Relaxed structures: Nb3CN2

The amount of V in Nb3CN2 was varied, by putting it in place of one Nb atom (next to 6 N) in cells of 30 and 12 atoms. In each cell the atoms and the lattice relaxed.

V substituting for Nb (next to 6 N) in Nb3CN2 (Amm2), 6.67% V, relaxed in r2SCAN:
30
Lattice="5.6986 -2.9776 0 -2.849 -5.9548 0 -2.8493 1.4888 -7.7261" pbc="T T T"
Nb -1.394 -5.955 -6.877
V -4.274 -2.977 -6.891
Nb -1.455 -2.977 -6.877
Nb 1.422 -2.997 -6.873
Nb -1.422 0.02 -6.873
N 0.023 -7.429 -6.056
N -2.866 -4.45 -6.055
N 0.017 -4.482 -6.055
N -2.872 -1.503 -6.056
N 0 -1.489 -6.049
Nb 1.426 -7.436 -4.316
Nb -1.424 -4.466 -4.291
Nb 1.424 -4.474 -4.316
Nb -1.425 -1.491 -4.292
Nb 1.426 -1.487 -4.292
C -2.85 -5.95 -3.415
C -0.001 -5.955 -3.417
C -2.848 -2.978 -3.417
C 0.001 -2.982 -3.415
C 2.849 -2.978 -3.426
Nb 1.425 -5.955 -1.708
Nb -1.423 -5.939 -1.691
Nb -1.426 -2.993 -1.691
Nb 1.423 -2.975 -1.708
Nb 4.276 -2.98 -1.708
N 0.008 -7.44 -0.83
N 2.872 -7.444 -0.816
N -0.023 -4.465 -0.816
N 2.842 -4.47 -0.83
N 0 -1.489 -0.832

V substituting for Nb (next to 6 N) in Nb3CN2 (Amm2), 6.67% V, relaxed in PBE:
30
Lattice="5.7147 -2.9843 0 -2.857 -5.9679 0 -2.8574 1.4921 -7.7404" pbc="T T T"
Nb -1.4 -5.968 -6.889
V -4.286 -2.984 -6.903
Nb -1.457 -2.984 -6.889
Nb 1.426 -3.003 -6.886
Nb -1.426 0.019 -6.886
N 0.022 -7.445 -6.066
N -2.874 -4.459 -6.066
N 0.017 -4.493 -6.066
N -2.879 -1.507 -6.066
N 0 -1.492 -6.058
Nb 1.43 -7.452 -4.321
Nb -1.428 -4.476 -4.298
Nb 1.428 -4.484 -4.321
Nb -1.429 -1.494 -4.299
Nb 1.43 -1.49 -4.299
C -2.858 -5.963 -3.421
C -0.001 -5.968 -3.423
C -2.856 -2.984 -3.423
C 0.001 -2.989 -3.421
C 2.857 -2.984 -3.431
Nb -1.427 -5.953 -1.697
Nb 1.429 -5.968 -1.712
Nb -1.43 -2.999 -1.697
Nb 1.427 -2.982 -1.713
Nb 4.288 -2.986 -1.713
N 0.008 -7.457 -0.834
N 2.88 -7.461 -0.819
N -0.022 -4.475 -0.819
N 2.85 -4.479 -0.834
N 0 -1.492 -0.836

V substituting for Nb (next to 6 N) in Nb3CN2 (Amm2), 16.7% V, relaxed in r2SCAN:
12
Lattice="2.8287 2.9601 -0.0005 2.8287 -2.9601 0.0005 0 1.4812 -7.6765" pbc="T T T"
Nb 1.414 0.001 -6.821
V 4.243 0.002 -6.849
N 2.829 -1.479 -6.031
N 2.829 1.481 -6.032
Nb 1.414 1.485 -4.289
Nb 4.243 1.476 -4.292
C 2.826 0 -3.397
C 2.832 2.961 -3.397
Nb 1.414 0.014 -1.676
Nb 4.243 -0.013 -1.677
N 2.846 -1.48 -0.799
N 2.811 1.48 -0.799

V substituting for Nb (next to 6 N) in Nb3CN2 (Amm2), 16.7% V, relaxed in PBE:
12
Lattice="2.8372 2.967 -0.0004 2.8372 -2.967 0.0004 0 1.4844 -7.6923" pbc="T T T"
V 4.256 0.002 -6.863
Nb 1.419 0.001 -6.835
N 2.837 -1.483 -6.042
N 2.837 1.484 -6.043
Nb 1.419 1.488 -4.295
Nb 4.256 1.48 -4.298
C 2.834 0 -3.403
C 2.84 2.967 -3.403
Nb 1.419 0.013 -1.681
Nb 4.256 -0.012 -1.683
N 2.855 -1.483 -0.803
N 2.82 1.484 -0.803
